Relaxed structures: RhPt2Zn

Films of RhPt2Zn with (100) faces were cut to different thicknesses. Each has the bulk's composition, and bare surfaces. Indices refer to the conventional cell of the ordered crystal (I4/mmm). On the tetragonal axes of the simpler crystal in which Zn and Rh aren't told apart, (100) is of the type {110}. The in-plane lattice was held at the bulk's, and all atoms relaxed.

The (100) surface of RhPt2Zn (I4/mmm), 3.8 Å film, spin-polarized, relaxed in r2SCAN:
8
Lattice="7.7019 0 0 0 3.8794 0 0 0 14.9247" pbc="T T F"
Zn 0 1.94 6.367
Pt 2.09 0 6.573
Pt 5.612 0 6.573
Rh 3.851 1.94 6.729
Rh 0 0 8.195
Pt 1.761 1.94 8.352
Pt 5.941 1.94 8.352
Zn 3.851 0 8.558

The (100) surface of RhPt2Zn (I4/mmm), 3.8 Å film, spin-polarized, relaxed in PBEsol:
8
Lattice="7.6712 0 0 0 3.8493 0 0 0 14.9247" pbc="T T F"
Zn 0 1.925 6.35
Pt 2.083 0 6.583
Pt 5.588 0 6.583
Rh 3.836 1.925 6.749
Rh 0 0 8.176
Pt 1.753 1.925 8.342
Pt 5.918 1.925 8.342
Zn 3.836 0 8.575

The (100) surface of RhPt2Zn (I4/mmm), 5.8 Å film, spin-polarized, relaxed in r2SCAN:
12
Lattice="7.7019 0 0 0 3.8794 0 0 0 16.8493" pbc="T T F"
Zn 0 1.94 6.453
Pt 1.964 0 6.567
Pt 5.737 0 6.567
Rh 3.851 1.94 6.627
Rh 0 0 8.425
Zn 3.851 0 8.425
Pt 1.866 1.94 8.425
Pt 5.836 1.94 8.425
Rh 3.851 1.94 10.222
Pt 1.964 0 10.282
Pt 5.737 0 10.282
Zn 0 1.94 10.397

The (100) surface of RhPt2Zn (I4/mmm), 5.8 Å film, spin-polarized, relaxed in PBEsol:
12
Lattice="7.6712 0 0 0 3.8493 0 0 0 16.8493" pbc="T T F"
Zn 0 1.925 6.449
Pt 1.965 0 6.575
Pt 5.706 0 6.575
Rh 3.836 1.925 6.645
Rh 0 0 8.425
Zn 3.836 0 8.425
Pt 1.845 1.925 8.425
Pt 5.826 1.925 8.425
Rh 3.836 1.925 10.205
Pt 1.965 0 10.274
Pt 5.706 0 10.274
Zn 0 1.925 10.4

The (100) surface of RhPt2Zn (I4/mmm), 7.7 Å film, spin-polarized, relaxed in r2SCAN:
16
Lattice="7.7019 0 0 0 3.8794 0 0 0 18.774" pbc="T T F"
Zn 0 1.94 6.492
Pt 2.002 0 6.563
Pt 5.7 0 6.563
Rh 3.851 1.94 6.577
Rh 0 0 8.363
Pt 1.914 1.94 8.427
Pt 5.788 1.94 8.427
Zn 3.851 0 8.459
Pt 1.937 0 10.347
Pt 5.765 0 10.347
Zn 0 1.94 10.315
Rh 3.851 1.94 10.411
Rh 0 0 12.197
Pt 1.849 1.94 12.211
Pt 5.853 1.94 12.211
Zn 3.851 0 12.282

The (100) surface of RhPt2Zn (I4/mmm), 7.7 Å film, spin-polarized, relaxed in PBEsol:
16
Lattice="7.6712 0 0 0 3.8493 0 0 0 18.774" pbc="T T F"
Zn 0 1.925 6.485
Pt 1.988 0 6.578
Pt 5.684 0 6.578
Rh 3.836 1.925 6.601
Rh 0 0 8.375
Pt 1.904 1.925 8.435
Pt 5.768 1.925 8.435
Zn 3.836 0 8.461
Pt 1.932 0 10.339
Pt 5.739 0 10.339
Zn 0 1.925 10.313
Rh 3.836 1.925 10.399
Rh 0 0 12.172
Pt 1.848 1.925 12.196
Pt 5.823 1.925 12.196
Zn 3.836 0 12.289
